Relaxed structures: ReB2

In ReB2, one Re atom in 8 was replaced by Cr or W. All runs used one cell of 24 atoms, in which the atoms and the lattice relaxed.

Cr substituting for Re in ReB2 (P63/mmc), 1 in 8, relaxed in r2SCAN (VASP):
{"group": "P-6m2", "cell": {"a": 5.78, "c": 7.452}, "sites": [["B", "2g", 0, 0, 0.2104], ["B", "2h", "1/3", "2/3", 0.2984], ["B", "6n", 0.3297, 0.1649, 0.2994], ["B", "6n", 0.5004, 0.0008, 0.2029], ["Cr", "1b", 0, 0, 0.5], ["Re", "1c", "1/3", "2/3", 0], ["Re", "3j", 0.3317, 0.1659, 0], ["Re", "3k", 0.0006, 0.5003, 0.5]]}

Cr substituting for Re in ReB2 (P63/mmc), 1 in 8, relaxed in PBEsol (VASP):
{"group": "P-6m2", "cell": {"a": 5.756, "c": 7.443}, "sites": [["B", "2g", 0, 0, 0.2102], ["B", "2h", "1/3", "2/3", 0.2984], ["B", "6n", 0.3295, 0.1647, 0.2998], ["B", "6n", 0.5005, 0.0009, 0.2028], ["Cr", "1b", 0, 0, 0.5], ["Re", "1c", "1/3", "2/3", 0], ["Re", "3j", 0.3317, 0.1659, 0], ["Re", "3k", 0.0005, 0.5003, 0.5]]}

W substituting for Re in ReB2 (P63/mmc), 1 in 8, relaxed in r2SCAN (VASP):
{"group": "P-6m2", "cell": {"a": 5.811, "c": 7.514}, "sites": [["B", "2g", 0, 0, 0.2034], ["B", "2h", "1/3", "2/3", 0.2986], ["B", "6n", 0.334, 0.167, 0.2952], ["B", "6n", 0.5002, 0.0004, 0.2024], ["Re", "1c", "1/3", "2/3", 0], ["Re", "3j", 0.335, 0.1675, 0], ["Re", "3k", 0.0018, 0.5009, 0.5], ["W", "1b", 0, 0, 0.5]]}

W substituting for Re in ReB2 (P63/mmc), 1 in 8, relaxed in PBEsol (VASP):
{"group": "P-6m2", "cell": {"a": 5.787, "c": 7.505}, "sites": [["B", "2g", 0, 0, 0.203], ["B", "2h", "1/3", "2/3", 0.2987], ["B", "6n", 0.3341, 0.167, 0.2955], ["B", "6n", 0.5002, 0.0004, 0.2022], ["Re", "1c", "1/3", "2/3", 0], ["Re", "3j", 0.3348, 0.1674, 0], ["Re", "3k", 0.0016, 0.5008, 0.5], ["W", "1b", 0, 0, 0.5]]}
